Relaxed structures: Ti6GaSn2

One point defect at a time was put into Ti6GaSn2: Ga-on-Sn antisite; Sn interstitial; H interstitial. The perfect cell has 27 atoms. Its lattice was held, and the atoms relaxed.

Ti6GaSn2 (P31m), relaxed in PBEsol:
{"group": "P31m", "cell": {"a": 7.223, "c": 3.528}, "sites": [["Ga", "1a", 0, 0, 0.0001], ["Sn", "2b", "1/3", "2/3", 0.4999], ["Ti", "3c", 0, 0.2484, 0.5001], ["Ti", "3c", 0, 0.6119, 0.9999]]}

A neutral Ga-on-Sn antisite in Ti6GaSn2 (P31m), 27-atom cell, relaxed in PBEsol:
{"group": "R3", "cell": {"a": 12.51, "c": 10.584}, "sites": [["Ga", "3a", 0, 0, 0.8341], ["Ga", "9b", 0.0011, 0.3356, 0.3333], ["Sn", "3a", 0, 0, 0.1652], ["Sn", "3a", 0, 0, 0.5006], ["Sn", "9b", 0.0002, 0.668, 0.5001], ["Ti", "9b", 0.0715, 0.8723, 0.6711], ["Ti", "9b", 0.0729, 0.8725, 0.9964], ["Ti", "9b", 0.0747, 0.871, 0.3326], ["Ti", "9b", 0.1663, 0.4167, 0.1656], ["Ti", "9b", 0.1664, 0.4164, 0.8345], ["Ti", "9b", 0.1709, 0.4248, 0.4998]]}

A neutral Ga-on-Sn antisite in Ti6GaSn2 (P31m), 27-atom cell, relaxed in r2SCAN:
{"group": "R3", "cell": {"a": 12.585, "c": 10.713}, "sites": [["Ga", "3a", 0, 0, 0.8339], ["Ga", "9b", 0.0009, 0.3354, 0.3333], ["Sn", "3a", 0, 0, 0.1652], ["Sn", "3a", 0, 0, 0.5007], ["Sn", "9b", 0.0001, 0.6679, 0.5001], ["Ti", "9b", 0.0709, 0.872, 0.6712], ["Ti", "9b", 0.0721, 0.8723, 0.9962], ["Ti", "9b", 0.0738, 0.8706, 0.3327], ["Ti", "9b", 0.1653, 0.4162, 0.1658], ["Ti", "9b", 0.1654, 0.4159, 0.8343], ["Ti", "9b", 0.1698, 0.4239, 0.4998]]}

A neutral Sn interstitial in Ti6GaSn2 (P31m), 27-atom cell, relaxed in PBEsol:
28
Lattice="-3.6113 6.2549 -3.5281 7.2226 0 -3.5281 -3.6113 -6.2549 -3.5281" pbc="T T T"
Ti 0.761 -1.425 -9.175
Ti 0.813 1.528 -8.281
Ti -1.689 0.105 -8.036
Ti 2.061 -3.668 -7.087
Ti 2.961 0.002 -7.057
Ti -1.355 -2.432 -6.951
Ti 2.121 3.587 -6.998
Ga 0.408 -0.515 -6.861
Ti -4.181 -0.05 -6.915
Ti -1.458 2.676 -6.847
Sn 3.822 -2.073 -5.374
Ti 0.793 1.551 -5.426
Sn -0.076 -4.373 -5.313
Ti -1.718 0.036 -5.251
Sn -3.695 2.082 -5.296
Sn -3.629 -2.092 -5.245
Ti 1.175 -2.039 -5.188
Sn 3.548 2.079 -5.235
Sn 0.091 4.246 -5.182
Ti -2.745 4.719 -5.077
Sn -2.969 -5.282 -3.785
Ga 0.268 -0.431 -3.71
Ti -1.384 -2.539 -3.632
Ti 2.929 -0.099 -3.614
Ti -1.62 2.704 -3.561
Ga 5.6 -0.197 -3.383
Ti 0.839 1.716 -2.715
Ti -1.672 0.186 -2.278

A neutral Sn interstitial in Ti6GaSn2 (P31m), 27-atom cell, relaxed in r2SCAN:
28
Lattice="-3.633 6.2926 -3.5711 7.2661 0 -3.5711 -3.633 -6.2926 -3.5711" pbc="T T T"
Ti 0.774 -1.433 -9.26
Ti 0.821 1.546 -8.384
Ti -1.7 0.104 -8.171
Ti 2.074 -3.692 -7.173
Ti 2.971 -0.009 -7.152
Ti -1.364 -2.467 -7.054
Ti 2.129 3.611 -7.081
Ga 0.385 -0.489 -6.953
Ti -4.202 -0.043 -7
Ti -1.467 2.686 -6.929
Ti 0.807 1.562 -5.466
Sn -0.067 -4.383 -5.371
Sn 3.829 -2.085 -5.431
Sn -3.715 2.096 -5.352
Sn -3.645 -2.111 -5.322
Ti 1.162 -2.018 -5.276
Ti -1.728 0.032 -5.318
Sn 3.588 2.09 -5.322
Sn 0.085 4.284 -5.257
Ti -2.767 4.759 -5.147
Sn -2.995 -5.333 -3.797
Ga 0.266 -0.431 -3.753
Ti -1.401 -2.557 -3.666
Ti 2.957 -0.075 -3.656
Ti -1.604 2.703 -3.624
Ga 5.634 -0.204 -3.439
Ti 0.852 1.692 -2.69
Ti -1.679 0.167 -2.298

A neutral H interstitial in Ti6GaSn2 (P31m), 27-atom cell, relaxed in PBEsol:
28
Lattice="-3.6113 6.2549 -3.5281 7.2226 0 -3.5281 -3.6113 -6.2549 -3.5281" pbc="T T T"
Ti 0.889 -1.56 -8.837
Ti -1.796 -0.007 -8.816
Ti 0.894 1.553 -8.813
Ga 3.599 -6.214 -7.056
Ti -1.406 -2.418 -7.052
Ti -4.408 -0.009 -7.082
Ga 0.008 -0.01 -7.062
Ti 2.817 0.009 -7.052
Ti -1.4 2.422 -7.067
Ti 2.251 3.797 -7.056
Ti 2.211 -3.815 -7.048
Sn -3.622 2.048 -5.356
Sn -0.002 -4.168 -5.299
Sn -3.617 -2.083 -5.291
Sn 3.619 -2.085 -5.285
Ti 0.899 -1.55 -5.288
Ti -1.783 -0.008 -5.295
Ti 0.883 1.537 -5.288
Sn 0.007 4.15 -5.303
Ti -2.72 4.697 -5.277
Sn 3.593 2.049 -5.223
Ti -1.407 -2.426 -3.534
Ga -0.005 -0.008 -3.52
Ti 2.789 -0.025 -3.508
Ti -1.45 2.439 -3.527
H -2.917 3.849 -3.529
Ti -1.795 -0.003 -1.764
Ti 0.891 1.557 -1.774

A neutral H interstitial in Ti6GaSn2 (P31m), 27-atom cell, relaxed in r2SCAN:
28
Lattice="-3.633 6.2926 -3.5711 7.2661 0 -3.5711 -3.633 -6.2926 -3.5711" pbc="T T T"
Ti 0.888 -1.563 -8.955
Ti -1.797 -0.008 -8.923
Ti 0.895 1.555 -8.917
Ti -4.424 -0.006 -7.169
Ti -1.413 2.443 -7.152
Ga 3.619 -6.239 -7.142
Ti 2.219 -3.827 -7.135
Ti -1.417 -2.441 -7.139
Ga 0.01 -0.014 -7.15
Ti 2.841 0.007 -7.139
Ti 2.26 3.815 -7.142
Sn -0.001 -4.194 -5.364
Sn -3.639 -2.094 -5.357
Ti 0.899 -1.552 -5.352
Ti -1.781 -0.008 -5.359
Ti 0.882 1.535 -5.352
Sn -3.645 2.057 -5.422
Sn 0.007 4.175 -5.367
Sn 3.64 -2.098 -5.349
Sn 3.613 2.057 -5.286
Ti -2.744 4.731 -5.33
Ti -1.419 -2.449 -3.577
Ga -0.002 -0.012 -3.561
Ti -1.462 2.461 -3.57
H -2.934 3.879 -3.571
Ti 2.814 -0.026 -3.55
Ti -1.795 -0.004 -1.786
Ti 0.892 1.559 -1.799
